Relaxed structures: AgLi5AlSn

A uniaxial stress strained AgLi5AlSn along [0001]. Positive strain is tensile. The atoms and the rest of the lattice relaxed, so that the only stress is the imposed one.

AgLi5AlSn (R3m), -0.8% uniaxial strain along [0001], relaxed in PBEsol (VASP):
{"group": "R3m", "cell": {"a": 4.553, "c": 22.067}, "sites": [["Ag", "3a", 0, 0, 0.8798], ["Al", "3a", 0, 0, 0.9985], ["Li", "3a", 0, 0, 0.1251], ["Li", "3a", 0, 0, 0.2484], ["Li", "3a", 0, 0, 0.3743], ["Li", "3a", 0, 0, 0.6231], ["Li", "3a", 0, 0, 0.7521], ["Sn", "3a", 0, 0, 0.4989]]}

AgLi5AlSn (R3m), -1.6% uniaxial strain along [0001], relaxed in PBEsol (VASP):
{"group": "R3m", "cell": {"a": 4.557, "c": 21.889}, "sites": [["Ag", "3a", 0, 0, 0.1204], ["Al", "3a", 0, 0, 0.0013], ["Li", "3a", 0, 0, 0.2482], ["Li", "3a", 0, 0, 0.3766], ["Li", "3a", 0, 0, 0.626], ["Li", "3a", 0, 0, 0.7515], ["Li", "3a", 0, 0, 0.8748], ["Sn", "3a", 0, 0, 0.5012]]}

AgLi5AlSn (R3m), -2.4% uniaxial strain along [0001], relaxed in PBEsol (VASP):
{"group": "R3m", "cell": {"a": 4.56, "c": 21.711}, "sites": [["Ag", "3a", 0, 0, 0.1206], ["Al", "3a", 0, 0, 0.001], ["Li", "3a", 0, 0, 0.2484], ["Li", "3a", 0, 0, 0.3763], ["Li", "3a", 0, 0, 0.6262], ["Li", "3a", 0, 0, 0.7514], ["Li", "3a", 0, 0, 0.8746], ["Sn", "3a", 0, 0, 0.5014]]}

AgLi5AlSn (R3m), -2.4% uniaxial strain along [0001], other dimensions held, relaxed in PBEsol (VASP):
{"group": "R3m", "cell": {"a": 4.55, "c": 21.711}, "sites": [["Ag", "3a", 0, 0, 0.1206], ["Al", "3a", 0, 0, 0.0009], ["Li", "3a", 0, 0, 0.2484], ["Li", "3a", 0, 0, 0.3764], ["Li", "3a", 0, 0, 0.6262], ["Li", "3a", 0, 0, 0.7513], ["Li", "3a", 0, 0, 0.8746], ["Sn", "3a", 0, 0, 0.5015]]}
